Relaxed structures: TaSi2C3

A uniaxial stress strained TaSi2C3 along [0001]. Positive strain is tensile. Indices refer to the conventional cell of the ordered crystal (P3m1). The atoms and the rest of the lattice relaxed, so that the only stress is the imposed one.

TaSi2C3 (P3m1), relaxed in N12 (VASP):
{"group": "P3m1", "cell": {"a": 3.124, "c": 7.966}, "sites": [["C", "1a", 0, 0, 0.3088], ["C", "1b", "1/3", "2/3", 0.0009], ["C", "1c", "2/3", "1/3", 0.6927], ["Si", "1b", "1/3", "2/3", 0.2412], ["Si", "1c", "2/3", "1/3", 0.9295], ["Ta", "1a", 0, 0, 0.5769]]}

TaSi2C3 (P3m1), relaxed in HSE06 (our DFT code):
{"group": "P3m1", "cell": {"a": 3.16, "c": 8.034}, "sites": [["C", "1a", 0, 0, 0.3101], ["C", "1b", "1/3", "2/3", 0.0006], ["C", "1c", "2/3", "1/3", 0.6911], ["Si", "1b", "1/3", "2/3", 0.2406], ["Si", "1c", "2/3", "1/3", 0.9285], ["Ta", "1a", 0, 0, 0.579]]}

TaSi2C3 (P3m1), relaxed in HSEsol (our DFT code):
{"group": "P3m1", "cell": {"a": 3.147, "c": 7.999}, "sites": [["C", "1a", 0, 0, 0.3103], ["C", "1b", "1/3", "2/3", 0.0006], ["C", "1c", "2/3", "1/3", 0.6908], ["Si", "1b", "1/3", "2/3", 0.2408], ["Si", "1c", "2/3", "1/3", 0.9286], ["Ta", "1a", 0, 0, 0.5788]]}

TaSi2C3 (P3m1), relaxed in AM05 (SIESTA):
{"group": "P3m1", "cell": {"a": 3.164, "c": 8.06}, "sites": [["C", "1a", 0, 0, 0.312], ["C", "1b", "1/3", "2/3", 0.0007], ["C", "1c", "2/3", "1/3", 0.6901], ["Si", "1b", "1/3", "2/3", 0.2412], ["Si", "1c", "2/3", "1/3", 0.9281], ["Ta", "1a", 0, 0, 0.5779]]}

TaSi2C3 (P3m1), -1% uniaxial strain along [0001], relaxed in r2SCAN (our DFT code):
{"group": "P3m1", "cell": {"a": 3.17, "c": 7.97}, "sites": [["C", "1a", 0, 0, 0.3096], ["C", "1b", "1/3", "2/3", 0.0007], ["C", "1c", "2/3", "1/3", 0.691], ["Si", "1b", "1/3", "2/3", 0.2413], ["Si", "1c", "2/3", "1/3", 0.9284], ["Ta", "1a", 0, 0, 0.5789]]}

TaSi2C3 (P3m1), -1% uniaxial strain along [0001], relaxed in PBEsol (our DFT code):
{"group": "P3m1", "cell": {"a": 3.161, "c": 7.96}, "sites": [["C", "1a", 0, 0, 0.3101], ["C", "1b", "1/3", "2/3", 0.0005], ["C", "1c", "2/3", "1/3", 0.6906], ["Si", "1b", "1/3", "2/3", 0.2415], ["Si", "1c", "2/3", "1/3", 0.9289], ["Ta", "1a", 0, 0, 0.5784]]}

TaSi2C3 (P3m1), -1% uniaxial strain along [0001], relaxed in N12 (VASP):
{"group": "P3m1", "cell": {"a": 3.13, "c": 7.887}, "sites": [["C", "1a", 0, 0, 0.3083], ["C", "1b", "1/3", "2/3", 0.0008], ["C", "1c", "2/3", "1/3", 0.6921], ["Si", "1b", "1/3", "2/3", 0.2418], ["Si", "1c", "2/3", "1/3", 0.9298], ["Ta", "1a", 0, 0, 0.5772]]}

TaSi2C3 (P3m1), -1% uniaxial strain along [0001], relaxed in HSE06 (our DFT code):
{"group": "P3m1", "cell": {"a": 3.166, "c": 7.953}, "sites": [["C", "1a", 0, 0, 0.3098], ["C", "1b", "1/3", "2/3", 0.0005], ["C", "1c", "2/3", "1/3", 0.6906], ["Si", "1b", "1/3", "2/3", 0.2411], ["Si", "1c", "2/3", "1/3", 0.9288], ["Ta", "1a", 0, 0, 0.5793]]}

TaSi2C3 (P3m1), -1% uniaxial strain along [0001], relaxed in HSEsol (our DFT code):
{"group": "P3m1", "cell": {"a": 3.153, "c": 7.918}, "sites": [["C", "1a", 0, 0, 0.3099], ["C", "1b", "1/3", "2/3", 0.0005], ["C", "1c", "2/3", "1/3", 0.6903], ["Si", "1b", "1/3", "2/3", 0.2413], ["Si", "1c", "2/3", "1/3", 0.9289], ["Ta", "1a", 0, 0, 0.5791]]}

TaSi2C3 (P3m1), -1% uniaxial strain along [0001], relaxed in AM05 (SIESTA):
{"group": "P3m1", "cell": {"a": 3.17, "c": 7.979}, "sites": [["C", "1a", 0, 0, 0.3114], ["C", "1b", "1/3", "2/3", 0.0005], ["C", "1c", "2/3", "1/3", 0.6895], ["Si", "1b", "1/3", "2/3", 0.2418], ["Si", "1c", "2/3", "1/3", 0.9285], ["Ta", "1a", 0, 0, 0.5783]]}

TaSi2C3 (P3m1), +1% uniaxial strain along [0001], relaxed in r2SCAN (our DFT code):
{"group": "P3m1", "cell": {"a": 3.158, "c": 8.131}, "sites": [["C", "1a", 0, 0, 0.3102], ["C", "1b", "1/3", "2/3", 0.0008], ["C", "1c", "2/3", "1/3", 0.692], ["Si", "1b", "1/3", "2/3", 0.2404], ["Si", "1c", "2/3", "1/3", 0.9281], ["Ta", "1a", 0, 0, 0.5785]]}

TaSi2C3 (P3m1), +1% uniaxial strain along [0001], relaxed in PBEsol (our DFT code):
{"group": "P3m1", "cell": {"a": 3.15, "c": 8.12}, "sites": [["C", "1a", 0, 0, 0.3109], ["C", "1b", "1/3", "2/3", 0.0008], ["C", "1c", "2/3", "1/3", 0.6916], ["Si", "1b", "1/3", "2/3", 0.2405], ["Si", "1c", "2/3", "1/3", 0.9283], ["Ta", "1a", 0, 0, 0.5778]]}

TaSi2C3 (P3m1), +1% uniaxial strain along [0001], relaxed in N12 (VASP):
{"group": "P3m1", "cell": {"a": 3.118, "c": 8.046}, "sites": [["C", "1a", 0, 0, 0.3092], ["C", "1b", "1/3", "2/3", 0.001], ["C", "1c", "2/3", "1/3", 0.6932], ["Si", "1b", "1/3", "2/3", 0.2408], ["Si", "1c", "2/3", "1/3", 0.9292], ["Ta", "1a", 0, 0, 0.5766]]}

TaSi2C3 (P3m1), +1% uniaxial strain along [0001], relaxed in HSE06 (our DFT code):
{"group": "P3m1", "cell": {"a": 3.155, "c": 8.114}, "sites": [["C", "1a", 0, 0, 0.3104], ["C", "1b", "1/3", "2/3", 0.0007], ["C", "1c", "2/3", "1/3", 0.6915], ["Si", "1b", "1/3", "2/3", 0.2402], ["Si", "1c", "2/3", "1/3", 0.9284], ["Ta", "1a", 0, 0, 0.5788]]}

TaSi2C3 (P3m1), +1% uniaxial strain along [0001], relaxed in HSEsol (our DFT code):
{"group": "P3m1", "cell": {"a": 3.142, "c": 8.077}, "sites": [["C", "1a", 0, 0, 0.3106], ["C", "1b", "1/3", "2/3", 0.0007], ["C", "1c", "2/3", "1/3", 0.6913], ["Si", "1b", "1/3", "2/3", 0.2404], ["Si", "1c", "2/3", "1/3", 0.9284], ["Ta", "1a", 0, 0, 0.5786]]}

TaSi2C3 (P3m1), +1% uniaxial strain along [0001], relaxed in AM05 (SIESTA):
{"group": "P3m1", "cell": {"a": 3.158, "c": 8.14}, "sites": [["C", "1a", 0, 0, 0.3125], ["C", "1b", "1/3", "2/3", 0.0008], ["C", "1c", "2/3", "1/3", 0.6905], ["Si", "1b", "1/3", "2/3", 0.2408], ["Si", "1c", "2/3", "1/3", 0.9278], ["Ta", "1a", 0, 0, 0.5776]]}

TaSi2C3 (P3m1), +2% uniaxial strain along [0001], relaxed in r2SCAN (our DFT code):
{"group": "P3m1", "cell": {"a": 3.153, "c": 8.212}, "sites": [["C", "1a", 0, 0, 0.3104], ["C", "1b", "1/3", "2/3", 0.0008], ["C", "1c", "2/3", "1/3", 0.6924], ["Si", "1b", "1/3", "2/3", 0.2401], ["Si", "1c", "2/3", "1/3", 0.9279], ["Ta", "1a", 0, 0, 0.5783]]}

TaSi2C3 (P3m1), +2% uniaxial strain along [0001], relaxed in PBEsol (our DFT code):
{"group": "P3m1", "cell": {"a": 3.144, "c": 8.201}, "sites": [["C", "1a", 0, 0, 0.3112], ["C", "1b", "1/3", "2/3", 0.0009], ["C", "1c", "2/3", "1/3", 0.692], ["Si", "1b", "1/3", "2/3", 0.2402], ["Si", "1c", "2/3", "1/3", 0.9282], ["Ta", "1a", 0, 0, 0.5776]]}

TaSi2C3 (P3m1), +2% uniaxial strain along [0001], relaxed in N12 (VASP):
{"group": "P3m1", "cell": {"a": 3.112, "c": 8.126}, "sites": [["C", "1a", 0, 0, 0.3095], ["C", "1b", "1/3", "2/3", 0.0011], ["C", "1c", "2/3", "1/3", 0.6936], ["Si", "1b", "1/3", "2/3", 0.2404], ["Si", "1c", "2/3", "1/3", 0.929], ["Ta", "1a", 0, 0, 0.5764]]}

TaSi2C3 (P3m1), +2% uniaxial strain along [0001], relaxed in HSE06 (our DFT code):
{"group": "P3m1", "cell": {"a": 3.15, "c": 8.194}, "sites": [["C", "1a", 0, 0, 0.3106], ["C", "1b", "1/3", "2/3", 0.0007], ["C", "1c", "2/3", "1/3", 0.6919], ["Si", "1b", "1/3", "2/3", 0.24], ["Si", "1c", "2/3", "1/3", 0.9283], ["Ta", "1a", 0, 0, 0.5786]]}

TaSi2C3 (P3m1), +2% uniaxial strain along [0001], relaxed in HSEsol (our DFT code):
{"group": "P3m1", "cell": {"a": 3.137, "c": 8.157}, "sites": [["C", "1a", 0, 0, 0.3109], ["C", "1b", "1/3", "2/3", 0.0007], ["C", "1c", "2/3", "1/3", 0.6916], ["Si", "1b", "1/3", "2/3", 0.2401], ["Si", "1c", "2/3", "1/3", 0.9283], ["Ta", "1a", 0, 0, 0.5784]]}

TaSi2C3 (P3m1), +2% uniaxial strain along [0001], relaxed in AM05 (SIESTA):
{"group": "P3m1", "cell": {"a": 3.153, "c": 8.221}, "sites": [["C", "1a", 0, 0, 0.3128], ["C", "1b", "1/3", "2/3", 0.0009], ["C", "1c", "2/3", "1/3", 0.6908], ["Si", "1b", "1/3", "2/3", 0.2405], ["Si", "1c", "2/3", "1/3", 0.9276], ["Ta", "1a", 0, 0, 0.5773]]}

TaSi2C3 (P3m1), +2% uniaxial strain along [0001], other dimensions held, relaxed in r2SCAN (our DFT code):
{"group": "P3m1", "cell": {"a": 3.164, "c": 8.212}, "sites": [["C", "1a", 0, 0, 0.3106], ["C", "1b", "1/3", "2/3", 0.0007], ["C", "1c", "2/3", "1/3", 0.692], ["Si", "1b", "1/3", "2/3", 0.2402], ["Si", "1c", "2/3", "1/3", 0.9279], ["Ta", "1a", 0, 0, 0.5786]]}

TaSi2C3 (P3m1), +2% uniaxial strain along [0001], other dimensions held, relaxed in PBEsol (our DFT code):
{"group": "P3m1", "cell": {"a": 3.155, "c": 8.201}, "sites": [["C", "1a", 0, 0, 0.3113], ["C", "1b", "1/3", "2/3", 0.0008], ["C", "1c", "2/3", "1/3", 0.6916], ["Si", "1b", "1/3", "2/3", 0.2404], ["Si", "1c", "2/3", "1/3", 0.9281], ["Ta", "1a", 0, 0, 0.5779]]}

TaSi2C3 (P3m1), +2% uniaxial strain along [0001], other dimensions held, relaxed in N12 (VASP):
{"group": "P3m1", "cell": {"a": 3.124, "c": 8.126}, "sites": [["C", "1a", 0, 0, 0.3095], ["C", "1b", "1/3", "2/3", 0.001], ["C", "1c", "2/3", "1/3", 0.6932], ["Si", "1b", "1/3", "2/3", 0.2406], ["Si", "1c", "2/3", "1/3", 0.9289], ["Ta", "1a", 0, 0, 0.5767]]}

TaSi2C3 (P3m1), +2% uniaxial strain along [0001], other dimensions held, relaxed in HSE06 (our DFT code):
{"group": "P3m1", "cell": {"a": 3.16, "c": 8.194}, "sites": [["C", "1a", 0, 0, 0.3107], ["C", "1b", "1/3", "2/3", 0.0006], ["C", "1c", "2/3", "1/3", 0.6915], ["Si", "1b", "1/3", "2/3", 0.2401], ["Si", "1c", "2/3", "1/3", 0.9282], ["Ta", "1a", 0, 0, 0.5789]]}

TaSi2C3 (P3m1), +2% uniaxial strain along [0001], other dimensions held, relaxed in HSEsol (our DFT code):
{"group": "P3m1", "cell": {"a": 3.147, "c": 8.157}, "sites": [["C", "1a", 0, 0, 0.3109], ["C", "1b", "1/3", "2/3", 0.0006], ["C", "1c", "2/3", "1/3", 0.6913], ["Si", "1b", "1/3", "2/3", 0.2403], ["Si", "1c", "2/3", "1/3", 0.9282], ["Ta", "1a", 0, 0, 0.5787]]}

TaSi2C3 (P3m1), +2% uniaxial strain along [0001], other dimensions held, relaxed in AM05 (SIESTA):
{"group": "P3m1", "cell": {"a": 3.164, "c": 8.221}, "sites": [["C", "1a", 0, 0, 0.3129], ["C", "1b", "1/3", "2/3", 0.0008], ["C", "1c", "2/3", "1/3", 0.6904], ["Si", "1b", "1/3", "2/3", 0.2407], ["Si", "1c", "2/3", "1/3", 0.9276], ["Ta", "1a", 0, 0, 0.5776]]}
